Crystal record: CdInAlSe3Te (P1)

The starting structure is a calculated one from the Open Quantum Materials Database.

Structure relaxed by r2SCAN in a DFT program. Also run on that structure: the hybrid HSE06. Relaxed separately: PBEsol and the machine-learned potential PET-OMat-S.

Computing times, on virtual CPUs of a shared Intel Xeon server
Method | k-points | One run
r2SCAN | 5×5×4 | 2.4 min on 2 CPUs
PBEsol | 5×5×4 | 2.5 min on 1 CPU
r2SCAN+D3(BJ)-ATM | 5×5×4 | 1.9 min on 1 CPU
HSE06 | 3×3×3 | 2.8 min on 1 CPU
HISS | 3×3×3 | 3.1 min on 1 CPU
PET-OMat-S | n/a | under 1 s on 1 CPU
One run is the wall time to compute the 7-atom cell from scratch, at fixed geometry with those k-points, plus any analysis of its bands, orbitals and charges, which differs between methods.

Spin-orbit coupling is left out of the properties listed below, though the crystal holds Te.

Band gap (eV): r2SCAN gives 1.75, HSE06 gives 2.13, PBEsol gives 1.14
Formation energy (eV/atom): r2SCAN gives −0.772, PBEsol gives −0.579, PET-OMat-S gives −0.628
Volume per atom (Å³): r2SCAN gives 29.27, PBEsol gives 28.14, PET-OMat-S gives 30.14
Mean static permittivity: r2SCAN gives 9.7
Bulk modulus (GPa): PBEsol gives 32, PET-OMat-S gives 27
Harmonic-mean electron mass (m_e): r2SCAN gives 0.182, PBEsol gives 0.133
Harmonic-mean hole mass (m_e): r2SCAN gives 0.35, PBEsol gives 0.25

In r2SCAN the gap is direct; the valence edge is mainly Se p and Te p.

At 0 K, r2SCAN finds no imaginary vibration at the zone centre.

Triclinic, P1 (No. 1), with a = 5.887 Å, b = 5.966 Å, c = 7.098 Å, α = 113.3°, β = 113.7°, γ = 90.9°
Al (0.486, 0.517, 0.004)
Se (0.116, 0.597, 0.748), (0.400, 0.388, 0.253), (0.833, 0.874, 0.252)
Cd (0.000, 0.003, 0.001)
In (0.231, 0.743, 0.490)
Te (0.617, 0.166, 0.724)

Al has 3 Se at 2.41 and 1 Te at 2.63 Å; Cd has 3 Se at 2.67 to 2.69 and 1 Te at 2.82 Å; In has 3 Se at 2.61 to 2.62 and 1 Te at 2.78 Å.